Crystal record: TiAg3Zn12 (P4/mmm)

The starting structure is a calculated one from the Alexandria database (agm005869102).

The geometry is from r2SCAN (our DFT code, 500 eV cutoff) under symmetry constraints. Values from PBEsol (our DFT code) and the machine-learned potential PET-OMAD-S follow a separate relaxation.

Computing times, on virtual CPUs of a shared AMD EPYC server
Method | k-points | One run
r2SCAN (our DFT code) | 8×8×2 | 94 s on 1 CPU
r2SCAN (VASP) | 8×8×2 | not given
PBEsol (our DFT code) | 8×8×2 | 47 s on 1 CPU
MS0 (VASP) | 8×8×2 | not given
r2SCAN (our DFT code, second run) | 8×8×2 | 62 s on 1 CPU
HSE06 (our DFT code) | 8×8×2 | 51 s on 8 CPUs
PET-OMAD-S | n/a | under 1 s on 1 CPU
One run is the wall time to compute the 16-atom cell from scratch, at fixed geometry with those k-points, plus any analysis of its bands, orbitals and charges, which differs between methods.

The density of states is a broadened average over interpolated bands, and can be 20% or more from the value at the Fermi level itself.

data_TiAg3Zn12
_symmetry_space_group_name_H-M 'P4/mmm'
_symmetry_Int_Tables_number 123
_cell_length_a 3.998
_cell_length_b 3.998
_cell_length_c 14.803
_cell_angle_alpha 90
_cell_angle_beta 90
_cell_angle_gamma 90
loop_
_atom_site_label
_atom_site_fract_x
_atom_site_fract_y
_atom_site_fract_z
Ti1 0 0 0
Zn1 0.5 0.5 0
Zn2 0.5 0.5 0.5
Zn3 0.5 0.5 0.2533
Zn4 0 0.5 0.1241
Zn5 0 0.5 0.3748
Ag1 0 0 0.5
Ag2 0 0 0.2468

Formation energy (eV/atom): r2SCAN gives −0.053, PBEsol gives −0.071, PET-OMAD-S gives −0.095
Bulk modulus (GPa): PBEsol gives 106, PET-OMAD-S gives 100
Density of states within 0.4 eV of E_F (states/eV per atom): r2SCAN gives 0.31, PBEsol gives 0.33

At 0 K, PBEsol finds no imaginary vibration at the zone centre.